Relaxed structures: PtNi2Cu5

In PtNi2Cu5, one Ni atom in 8 was replaced by Co or Ag. All runs used one cell of 32 atoms, in which the atoms and the lattice relaxed.

PtNi2Cu5 (Pbam), relaxed in r2SCAN:
{"group": "Pbam", "cell": {"a": 5.106, "b": 10.194, "c": 3.597}, "sites": [["Cu", "2d", 0, 0.5, 0.5], ["Cu", "4g", 0.244, 0.6289, 0], ["Cu", "4h", 0.0018, 0.7477, 0.5], ["Ni", "4g", 0.2462, 0.3729, 0], ["Pt", "2b", 0, 0, 0.5]]}

PtNi2Cu5 (Pbam), relaxed in PBEsol:
{"group": "Pbam", "cell": {"a": 5.084, "b": 10.147, "c": 3.588}, "sites": [["Cu", "2d", 0, 0.5, 0.5], ["Cu", "4g", 0.2448, 0.6287, 0], ["Cu", "4h", 0.0025, 0.7477, 0.5], ["Ni", "4g", 0.246, 0.373, 0], ["Pt", "2b", 0, 0, 0.5]]}

PtNi2Cu5 (Pbam), relaxed in HSE06:
{"group": "Pbam", "cell": {"a": 5.156, "b": 10.304, "c": 3.609}, "sites": [["Cu", "2d", 0, 0.5, 0.5], ["Cu", "4g", 0.2438, 0.6286, 0], ["Cu", "4h", 0.0005, 0.7485, 0.5], ["Ni", "4g", 0.2491, 0.3742, 0], ["Pt", "2b", 0, 0, 0.5]]}

Co substituting for Ni in PtNi2Cu5 (Pbam), 1 in 8, spin-polarized, relaxed in r2SCAN:
32
Lattice="-5.1111 -0.0003 -3.6054 5.1111 0.0003 -3.6054 -0.0005 -10.2127 0" pbc="T T T"
Cu 2.545 -7.693 -5.397
Cu -0.019 -7.643 -5.401
Cu -0.007 -5.097 -5.398
Cu 0.012 -2.573 -5.406
Cu -2.542 -2.527 -5.411
Pt 0.002 -0.003 -5.404
Cu 2.558 -0.004 -5.406
Cu -3.802 -8.913 -3.605
Ni -1.305 -8.916 -3.605
Cu 1.306 -8.903 -3.605
Ni 3.818 -8.918 -3.605
Co -3.854 -6.396 -3.605
Cu -1.239 -6.422 -3.605
Ni 1.254 -6.407 -3.605
Cu 3.847 -6.424 -3.605
Cu -3.861 -3.77 -3.605
Ni -1.262 -3.805 -3.605
Cu 1.251 -3.787 -3.605
Ni 3.862 -3.803 -3.605
Ni -3.81 -1.295 -3.605
Cu -1.308 -1.316 -3.605
Ni 1.302 -1.3 -3.605
Cu 3.809 -1.315 -3.605
Cu 2.545 -7.693 -1.813
Cu -0.019 -7.643 -1.81
Pt -2.556 -5.105 -1.803
Cu -0.007 -5.097 -1.813
Pt 2.555 -5.104 -1.802
Cu 0.012 -2.573 -1.805
Cu -2.542 -2.527 -1.799
Pt 0.002 -0.003 -1.806
Cu 2.558 -0.004 -1.805

Co substituting for Ni in PtNi2Cu5 (Pbam), 1 in 8, spin-polarized, relaxed in PBEsol:
32
Lattice="-5.0871 0.0057 -3.5866 5.0871 -0.0057 -3.5866 0.0114 -10.1612 0" pbc="T T T"
Cu 2.545 -7.653 -5.378
Cu -0.001 -7.599 -5.381
Pt -2.549 -5.081 -5.369
Cu -0.005 -5.077 -5.379
Cu 0.013 -2.561 -5.377
Cu -2.531 -2.515 -5.381
Pt 0.003 -0.001 -5.377
Ni -1.281 -8.873 -3.587
Cu 1.312 -8.858 -3.587
Ni 3.812 -8.875 -3.587
Cu -3.776 -8.849 -3.587
Co -3.812 -6.352 -3.587
Cu -1.228 -6.393 -3.587
Ni 1.26 -6.377 -3.587
Cu 3.849 -6.386 -3.587
Cu -3.847 -3.754 -3.587
Ni -1.251 -3.786 -3.587
Cu 1.248 -3.779 -3.587
Ni 3.833 -3.793 -3.587
Ni -3.794 -1.28 -3.587
Cu -1.298 -1.308 -3.587
Ni 1.297 -1.296 -3.587
Cu 3.792 -1.312 -3.587
Cu 2.545 -7.653 -1.795
Cu -0.001 -7.599 -1.793
Pt -2.549 -5.081 -1.804
Cu -0.005 -5.077 -1.794
Cu 0.013 -2.561 -1.796
Cu -2.531 -2.515 -1.792
Cu -2.541 0 -1.791
Pt 0.003 -0.001 -1.796
Cu 2.546 -0.006 -1.795

Ag substituting for Ni in PtNi2Cu5 (Pbam), 1 in 8, relaxed in r2SCAN:
32
Lattice="-5.1239 -0.0302 -3.6347 5.1239 0.0302 -3.6347 -0.0604 -10.2424 0" pbc="T T T"
Cu -2.548 -2.532 -5.461
Cu -0.107 -7.693 -5.39
Cu 2.506 -7.717 -5.407
Cu -0.023 -5.08 -5.392
Pt 2.568 -5.062 -5.397
Cu 0.009 -2.575 -5.448
Pt -0.004 -0.013 -5.439
Cu 2.562 0.006 -5.442
Cu -3.867 -9.045 -3.635
Ni -1.386 -8.956 -3.635
Cu 1.248 -8.932 -3.635
Ni 3.784 -8.943 -3.635
Ag -3.948 -6.482 -3.635
Cu 3.755 -6.455 -3.635
Cu -1.284 -6.416 -3.635
Ni 1.209 -6.417 -3.635
Cu -3.855 -3.785 -3.635
Ni -1.296 -3.809 -3.635
Cu 1.239 -3.756 -3.635
Ni 3.902 -3.775 -3.635
Ni -3.827 -1.328 -3.635
Cu -1.32 -1.324 -3.635
Ni 1.301 -1.286 -3.635
Cu 3.823 -1.292 -3.635
Cu -0.107 -7.693 -1.879
Cu 2.506 -7.717 -1.863
Cu -0.023 -5.08 -1.877
Pt 2.568 -5.062 -1.873
Cu 0.009 -2.575 -1.821
Cu -2.548 -2.532 -1.808
Pt -0.004 -0.013 -1.83
Cu 2.562 0.006 -1.828

Ag substituting for Ni in PtNi2Cu5 (Pbam), 1 in 8, relaxed in PBEsol:
32
Lattice="-5.103 -0.0264 -3.6227 5.103 0.0264 -3.6227 -0.0529 -10.1954 0" pbc="T T T"
Cu -0.1 -7.657 -5.377
Cu 2.499 -7.681 -5.391
Cu -0.02 -5.06 -5.379
Pt 2.559 -5.042 -5.382
Cu 0.013 -2.564 -5.43
Cu -2.535 -2.52 -5.443
Pt -0.005 -0.013 -5.421
Cu 2.551 0.005 -5.424
Cu -3.849 -8.997 -3.623
Ni -1.373 -8.914 -3.623
Cu 1.246 -8.893 -3.623
Ni 3.773 -8.904 -3.623
Ag -3.924 -6.447 -3.623
Cu -1.277 -6.386 -3.623
Ni 1.209 -6.386 -3.623
Cu 3.747 -6.422 -3.623
Cu -3.835 -3.769 -3.623
Ni -1.287 -3.794 -3.623
Ni 3.884 -3.764 -3.623
Cu 1.239 -3.744 -3.623
Ni -3.81 -1.318 -3.623
Cu -1.31 -1.316 -3.623
Ni 1.297 -1.281 -3.623
Cu 3.811 -1.287 -3.623
Cu -0.1 -7.657 -1.869
Cu 2.499 -7.681 -1.854
Cu -0.02 -5.06 -1.866
Pt 2.559 -5.042 -1.864
Cu 0.013 -2.564 -1.815
Cu -2.535 -2.52 -1.803
Pt -0.005 -0.013 -1.824
Cu 2.551 0.005 -1.821

Ag substituting for Ni in PtNi2Cu5 (Pbam), 1 in 8, relaxed in HSE06:
32
Lattice="-5.1632 -0.0431 -3.6681 5.1632 0.0431 -3.6681 -0.0862 -10.3242 0" pbc="T T T"
Cu 2.505 -7.763 -5.453
Cu -2.572 -2.568 -5.512
Cu 0.003 -2.592 -5.498
Pt -0.003 -0.014 -5.49
Cu 2.583 0.012 -5.492
Cu -0.126 -7.76 -5.443
Cu -0.04 -5.119 -5.444
Pt 2.572 -5.098 -5.449
Cu -3.925 -9.128 -3.668
Ni -1.403 -9.046 -3.668
Cu 1.231 -9.007 -3.668
Ni 3.805 -9.016 -3.668
Ag -3.99 -6.534 -3.668
Cu -1.316 -6.465 -3.668
Ni 1.202 -6.456 -3.668
Cu 3.765 -6.483 -3.668
Ni -1.32 -3.854 -3.668
Cu -3.887 -3.828 -3.668
Cu 1.247 -3.79 -3.668
Ni 3.917 -3.804 -3.668
Ni -3.871 -1.335 -3.668
Cu -1.329 -1.335 -3.668
Ni 1.293 -1.28 -3.668
Cu 3.854 -1.29 -3.668
Cu -0.126 -7.76 -1.893
Cu 2.505 -7.763 -1.884
Cu -0.04 -5.119 -1.892
Pt 2.572 -5.098 -1.887
Cu -2.572 -2.568 -1.824
Cu 0.003 -2.592 -1.838
Pt -0.003 -0.014 -1.846
Cu 2.583 0.012 -1.845
